Relaxed structures: LaYTa2O8

In LaYTa2O8, one Ta atom in 8 (site 2 of 2) was replaced by Nb or Mo. All runs used one cell of 48 atoms, in which the atoms and the lattice relaxed.

LaYTa2O8 (C2), relaxed in PBEsol:
{"group": "C2", "cell": {"a": 7.056, "b": 11.13, "c": 5.085, "beta": 129.7}, "sites": [["La", "2a", 0, 0.3668, 0], ["O", "4c", 0.1409, 0.7904, 0.895], ["O", "4c", 0.1641, 0.2052, 0.4261], ["O", "4c", 0.234, 0.0332, 0.9623], ["O", "4c", 0.2385, 0.9712, 0.4542], ["Ta", "2a", 0, 0.9025, 0], ["Ta", "2b", 0, 0.0979, 0.5], ["Y", "2b", 0, 0.6328, 0.5]]}

Nb substituting for Ta (site 2 of 2) in LaYTa2O8 (C2), 1 in 8, relaxed in PBEsol:
{"group": "C2", "cell": {"a": 15.673, "b": 11.133, "c": 7.834, "beta": 115.94}, "sites": [["La", "4c", 0.125, 0.4922, 0.3748], ["La", "4c", 0.1253, 0.9924, 0.8746], ["Nb", "2a", 0, 0.7255, 0], ["O", "4c", 0.0013, 0.6579, 0.2304], ["O", "4c", 0.0018, 0.1582, 0.7328], ["O", "4c", 0.0281, 0.9149, 0.3295], ["O", "4c", 0.0283, 0.4155, 0.8313], ["O", "4c", 0.1005, 0.3303, 0.5634], ["O", "4c", 0.1009, 0.8296, 0.0636], ["O", "4c", 0.1186, 0.0956, 0.1418], ["O", "4c", 0.1189, 0.597, 0.6424], ["O", "4c", 0.1305, 0.0963, 0.6073], ["O", "4c", 0.1339, 0.5954, 0.1105], ["O", "4c", 0.1493, 0.3298, 0.187], ["O", "4c", 0.1494, 0.8307, 0.6858], ["O", "4c", 0.2216, 0.915, 0.419], ["O", "4c", 0.2218, 0.4157, 0.919], ["O", "4c", 0.2475, 0.159, 0.0173], ["O", "4c", 0.2487, 0.6577, 0.5177], ["Ta", "2b", 0, 0.2232, 0.5], ["Ta", "4c", 0.125, 0.0269, 0.3747], ["Ta", "4c", 0.125, 0.5274, 0.876], ["Ta", "4c", 0.2498, 0.7235, 0.7496], ["Y", "2a", 0, 0.2575, 0], ["Y", "2b", 0, 0.7578, 0.5], ["Y", "4c", 0.2493, 0.2571, 0.7494]]}

Nb substituting for Ta (site 2 of 2) in LaYTa2O8 (C2), 1 in 8, relaxed in r2SCAN:
{"group": "C2", "cell": {"a": 15.794, "b": 11.219, "c": 7.85, "beta": 115.78}, "sites": [["La", "4c", 0.125, 0.4926, 0.3748], ["La", "4c", 0.1253, 0.993, 0.8746], ["Nb", "2a", 0, 0.7271, 0], ["O", "4c", 0.0023, 0.6587, 0.2291], ["O", "4c", 0.0029, 0.1591, 0.7317], ["O", "4c", 0.0284, 0.9157, 0.3292], ["O", "4c", 0.0287, 0.4164, 0.8314], ["O", "4c", 0.1002, 0.3292, 0.5632], ["O", "4c", 0.1009, 0.8287, 0.0637], ["O", "4c", 0.1173, 0.0949, 0.1429], ["O", "4c", 0.1177, 0.5964, 0.6437], ["O", "4c", 0.1315, 0.0957, 0.6058], ["O", "4c", 0.1355, 0.5945, 0.1096], ["O", "4c", 0.1495, 0.3287, 0.1872], ["O", "4c", 0.1496, 0.8297, 0.6858], ["O", "4c", 0.2213, 0.9158, 0.4192], ["O", "4c", 0.2215, 0.4166, 0.9188], ["O", "4c", 0.2463, 0.16, 0.0185], ["O", "4c", 0.2477, 0.6585, 0.519], ["Ta", "2b", 0, 0.2245, 0.5], ["Ta", "4c", 0.125, 0.0255, 0.3746], ["Ta", "4c", 0.1251, 0.5259, 0.8759], ["Ta", "4c", 0.2498, 0.7249, 0.7495], ["Y", "2a", 0, 0.2569, 0], ["Y", "2b", 0, 0.7573, 0.5], ["Y", "4c", 0.2492, 0.2565, 0.7493]]}

Mo substituting for Ta (site 2 of 2) in LaYTa2O8 (C2), 1 in 8, spin-polarized, relaxed in PBEsol:
{"group": "C2", "cell": {"a": 15.66, "b": 11.132, "c": 7.832, "beta": 115.92}, "sites": [["La", "4c", 0.1246, 0.992, 0.8751], ["La", "4c", 0.125, 0.492, 0.3754], ["Mo", "2a", 0, 0.7216, 0], ["O", "4c", 0.0002, 0.6594, 0.2265], ["O", "4c", 0.0015, 0.1584, 0.7327], ["O", "4c", 0.0283, 0.4161, 0.8317], ["O", "4c", 0.0285, 0.9156, 0.3316], ["O", "4c", 0.0996, 0.8269, 0.0581], ["O", "4c", 0.1005, 0.3305, 0.5634], ["O", "4c", 0.1179, 0.5974, 0.6423], ["O", "4c", 0.1185, 0.096, 0.1418], ["O", "4c", 0.1306, 0.0966, 0.608], ["O", "4c", 0.1352, 0.5953, 0.1126], ["O", "4c", 0.1494, 0.3301, 0.1875], ["O", "4c", 0.1495, 0.8309, 0.6862], ["O", "4c", 0.2212, 0.9149, 0.4172], ["O", "4c", 0.222, 0.4155, 0.919], ["O", "4c", 0.2474, 0.1587, 0.0177], ["O", "4c", 0.2485, 0.6573, 0.5179], ["Ta", "2b", 0, 0.2234, 0.5], ["Ta", "4c", 0.125, 0.0277, 0.3753], ["Ta", "4c", 0.1256, 0.5273, 0.8773], ["Ta", "4c", 0.2498, 0.7236, 0.7498], ["Y", "2a", 0, 0.2578, 0], ["Y", "2b", 0, 0.7598, 0.5], ["Y", "4c", 0.2499, 0.7566, 0.2499]]}

Mo substituting for Ta (site 2 of 2) in LaYTa2O8 (C2), 1 in 8, spin-polarized, relaxed in r2SCAN:
{"group": "C2", "cell": {"a": 15.787, "b": 11.219, "c": 7.845, "beta": 115.78}, "sites": [["La", "4c", 0.1246, 0.9926, 0.8753], ["La", "4c", 0.125, 0.4925, 0.3753], ["Mo", "2a", 0, 0.7236, 0], ["O", "4c", 0.0013, 0.6607, 0.2254], ["O", "4c", 0.0028, 0.1594, 0.7317], ["O", "4c", 0.0287, 0.4172, 0.8318], ["O", "4c", 0.0287, 0.9163, 0.3312], ["O", "4c", 0.1002, 0.8261, 0.0589], ["O", "4c", 0.1002, 0.3294, 0.5632], ["O", "4c", 0.1164, 0.5968, 0.6433], ["O", "4c", 0.1172, 0.0953, 0.143], ["O", "4c", 0.1318, 0.0959, 0.6066], ["O", "4c", 0.1368, 0.5941, 0.1115], ["O", "4c", 0.1495, 0.3289, 0.1875], ["O", "4c", 0.1496, 0.8299, 0.6861], ["O", "4c", 0.221, 0.9158, 0.4179], ["O", "4c", 0.2217, 0.4162, 0.919], ["O", "4c", 0.2463, 0.1595, 0.0192], ["O", "4c", 0.2473, 0.6582, 0.5191], ["Ta", "2b", 0, 0.2248, 0.5], ["Ta", "4c", 0.1251, 0.026, 0.3753], ["Ta", "4c", 0.1258, 0.5258, 0.8771], ["Ta", "4c", 0.2499, 0.7252, 0.7496], ["Y", "2a", 0, 0.2571, 0], ["Y", "2b", 0, 0.7593, 0.5], ["Y", "4c", 0.25, 0.2558, 0.7501]]}
